Relaxed structures: CdSiSeTe2

Sheets with different numbers of (0001) layers were taken from layered CdSiSeTe2, stacked as in the bulk. Indices refer to the conventional cell of the ordered crystal (R3m). Each sheet stands free in vacuum, and its atoms and in-plane lattice relaxed.

CdSiSeTe2 (R3m), relaxed in rev-vdW-DF2 (Quantum ESPRESSO):
{"group": "R3m", "cell": {"a": 3.836, "c": 30.84}, "sites": [["Cd", "3a", 0, 0, 0.8875], ["Se", "3a", 0, 0, 0.4935], ["Si", "3a", 0, 0, 0.1095], ["Te", "3a", 0, 0, 0.2828], ["Te", "3a", 0, 0, 0.7266]]}

CdSiSeTe2 (R3m), relaxed in LDA (VASP):
{"group": "R3m", "cell": {"a": 3.767, "c": 30.069}, "sites": [["Cd", "3a", 0, 0, 0.1123], ["Se", "3a", 0, 0, 0.5062], ["Si", "3a", 0, 0, 0.8904], ["Te", "3a", 0, 0, 0.2742], ["Te", "3a", 0, 0, 0.7168]]}

CdSiSeTe2 (R3m), relaxed in optB88-vdW (SIESTA):
{"group": "R3m", "cell": {"a": 3.905, "c": 31.123}, "sites": [["Cd", "3a", 0, 0, 0.8875], ["Se", "3a", 0, 0, 0.4947], ["Si", "3a", 0, 0, 0.1093], ["Te", "3a", 0, 0, 0.2821], ["Te", "3a", 0, 0, 0.7265]]}

A sheet of CdSiSeTe2 (R3m), 1 layer, relaxed in rev-vdW-DF2 (Quantum ESPRESSO):
5
Lattice="3.829 0 0 -1.9145 3.316 0 0 0 19.8875" pbc="T T F"
Te 0 2.211 6.508
Cd 0 0 8.422
Se 1.915 1.105 10.299
Si 0 2.211 11.851
Te 0 0 13.38

A sheet of CdSiSeTe2 (R3m), 1 layer, relaxed in LDA (VASP):
5
Lattice="3.7566 0 0 -1.8783 3.2534 0 0 0 19.8875" pbc="T T F"
Te 0 2.169 6.586
Cd 0 0 8.46
Se 1.878 1.084 10.287
Si 0 2.169 11.806
Te 0 0 13.32

A sheet of CdSiSeTe2 (R3m), 1 layer, relaxed in optB88-vdW (SIESTA):
5
Lattice="3.8879 0 0 -1.9439 3.367 0 0 0 19.8875" pbc="T T F"
Te 0 2.245 6.484
Cd 0 0 8.404
Se 1.944 1.122 10.271
Si 0 2.245 11.877
Te 0 0 13.423

A sheet of CdSiSeTe2 (R3m), 2 layers, relaxed in rev-vdW-DF2 (Quantum ESPRESSO):
10
Lattice="3.8338 0 0 -1.9169 3.3202 0 0 0 30.2259" pbc="T T F"
Te 0 2.213 6.541
Cd 0 0 8.454
Se 1.917 1.107 10.326
Si 0 2.213 11.887
Te 0 0 13.416
Te 1.917 1.107 16.821
Cd 0 2.213 18.727
Se 0 0 20.604
Si 1.917 1.107 22.154
Te 0 2.213 23.682

A sheet of CdSiSeTe2 (R3m), 2 layers, relaxed in LDA (VASP):
10
Lattice="3.7622 0 0 -1.8811 3.2582 0 0 0 30.2259" pbc="T T F"
Te 0 2.172 6.734
Cd 0 0 8.602
Se 1.881 1.086 10.428
Si 0 2.172 11.956
Te 0 0 13.475
Te 1.881 1.086 16.782
Cd 0 2.172 18.648
Se 0 0 20.48
Si 1.881 1.086 21.996
Te 0 2.172 23.51

A sheet of CdSiSeTe2 (R3m), 2 layers, relaxed in optB88-vdW (SIESTA):
10
Lattice="3.896 0 0 -1.948 3.374 0 0 0 30.2259" pbc="T T F"
Te 0 2.249 6.483
Cd 0 0 8.398
Se 1.948 1.125 10.259
Si 0 2.249 11.878
Te 0 0 13.422
Te 1.948 1.125 16.84
Cd 0 2.249 18.746
Se 0 0 20.61
Si 1.948 1.125 22.215
Te 0 2.249 23.76
